Relaxed structures: RhPd3

In RhPd3, one Pd atom in 24 (site 1 of 2) was replaced by Co or Pt. All runs used one cell of 32 atoms, in which the atoms and the lattice relaxed.

RhPd3 (I4/mmm), spin-polarized, relaxed in r2SCAN:
{"group": "I4/mmm", "cell": {"a": 3.877, "c": 7.856}, "sites": [["Pd", "2b", 0, 0, 0.5], ["Pd", "4d", 0, 0.5, 0.25], ["Rh", "2a", 0, 0, 0]]}

Co substituting for Pd (site 1 of 2) in RhPd3 (I4/mmm), 1 in 24, spin-polarized, relaxed in r2SCAN:
{"group": "I4/mmm", "cell": {"a": 7.73, "c": 15.704}, "sites": [["Co", "2a", 0, 0, 0], ["Pd", "2b", 0, 0, 0.5], ["Pd", "4c", 0, 0.5, 0], ["Pd", "8f", 0.25, 0.25, 0.25], ["Pd", "16n", 0, 0.2463, 0.1236], ["Pd", "16n", 0, 0.2513, 0.3753], ["Rh", "4d", 0, 0.5, 0.25], ["Rh", "4e", 0, 0, 0.251], ["Rh", "8h", 0.246, 0.246, 0]]}

Co substituting for Pd (site 1 of 2) in RhPd3 (I4/mmm), 1 in 24, spin-polarized, relaxed in PBEsol:
{"group": "I4/mmm", "cell": {"a": 7.687, "c": 15.386}, "sites": [["Co", "2a", 0, 0, 0], ["Pd", "2b", 0, 0, 0.5], ["Pd", "4c", 0, 0.5, 0], ["Pd", "8f", 0.25, 0.25, 0.25], ["Pd", "16n", 0, 0.2466, 0.1238], ["Pd", "16n", 0, 0.251, 0.3758], ["Rh", "4d", 0, 0.5, 0.25], ["Rh", "4e", 0, 0, 0.2514], ["Rh", "8h", 0.2444, 0.2444, 0]]}

Pt substituting for Pd (site 1 of 2) in RhPd3 (I4/mmm), 1 in 24, spin-polarized, relaxed in r2SCAN:
{"group": "I4/mmm", "cell": {"a": 7.747, "c": 15.74}, "sites": [["Pd", "2b", 0, 0, 0.5], ["Pd", "4c", 0, 0.5, 0], ["Pd", "8f", 0.25, 0.25, 0.25], ["Pd", "16n", 0, 0.2497, 0.3752], ["Pd", "16n", 0, 0.2503, 0.1254], ["Pt", "2a", 0, 0, 0], ["Rh", "4d", 0, 0.5, 0.25], ["Rh", "4e", 0, 0, 0.2506], ["Rh", "8h", 0.2486, 0.2486, 0]]}

Pt substituting for Pd (site 1 of 2) in RhPd3 (I4/mmm), 1 in 24, spin-polarized, relaxed in PBEsol:
{"group": "I4/mmm", "cell": {"a": 7.72, "c": 15.36}, "sites": [["Pd", "2b", 0, 0, 0.5], ["Pd", "4c", 0, 0.5, 0], ["Pd", "8f", 0.25, 0.25, 0.25], ["Pd", "16n", 0, 0.2498, 0.3753], ["Pd", "16n", 0, 0.2502, 0.1255], ["Pt", "2a", 0, 0, 0], ["Rh", "4d", 0, 0.5, 0.25], ["Rh", "4e", 0, 0, 0.2507], ["Rh", "8h", 0.2484, 0.2484, 0]]}
